Relaxed structures: HfTi6C7

Biaxial strain was applied to HfTi6C7 in the (0001) plane. Positive strain is tensile. Indices refer to the conventional cell of the ordered crystal (R-3m). On the cubic axes of the simpler crystal in which Ti and Hf aren't told apart, (0001) is of the type {111}. The atoms and the rest of the lattice relaxed, so that the only stress is the imposed one.

HfTi6C7 (R-3m), -1.5% biaxial strain in the (0001) plane, relaxed in PBE (VASP):
{"group": "R-3m", "cell": {"a": 3.057, "c": 53.488}, "sites": [["C", "3b", 0, 0, 0.5], ["C", "6c", 0, 0, 0.073], ["C", "6c", 0, 0, 0.2135], ["C", "6c", 0, 0, 0.3595], ["Hf", "3a", 0, 0, 0], ["Ti", "6c", 0, 0, 0.1432], ["Ti", "6c", 0, 0, 0.2838], ["Ti", "6c", 0, 0, 0.4297]]}

HfTi6C7 (R-3m), -3% biaxial strain in the (0001) plane, relaxed in PBE (VASP):
{"group": "R-3m", "cell": {"a": 3.01, "c": 53.952}, "sites": [["C", "3b", 0, 0, 0.5], ["C", "6c", 0, 0, 0.073], ["C", "6c", 0, 0, 0.2135], ["C", "6c", 0, 0, 0.3595], ["Hf", "3a", 0, 0, 0], ["Ti", "6c", 0, 0, 0.1432], ["Ti", "6c", 0, 0, 0.2838], ["Ti", "6c", 0, 0, 0.4297]]}

HfTi6C7 (R-3m), -4.5% biaxial strain in the (0001) plane, relaxed in PBE (VASP):
{"group": "R-3m", "cell": {"a": 2.964, "c": 54.435}, "sites": [["C", "3b", 0, 0, 0.5], ["C", "6c", 0, 0, 0.073], ["C", "6c", 0, 0, 0.2135], ["C", "6c", 0, 0, 0.3596], ["Hf", "3a", 0, 0, 0], ["Ti", "6c", 0, 0, 0.1432], ["Ti", "6c", 0, 0, 0.2838], ["Ti", "6c", 0, 0, 0.4297]]}

HfTi6C7 (R-3m), -4.5% biaxial strain in the (0001) plane, other dimensions held, relaxed in PBE (VASP):
{"group": "R-3m", "cell": {"a": 2.964, "c": 53.04}, "sites": [["C", "3b", 0, 0, 0.5], ["C", "6c", 0, 0, 0.0731], ["C", "6c", 0, 0, 0.2135], ["C", "6c", 0, 0, 0.3597], ["Hf", "3a", 0, 0, 0], ["Ti", "6c", 0, 0, 0.1433], ["Ti", "6c", 0, 0, 0.2837], ["Ti", "6c", 0, 0, 0.4298]]}
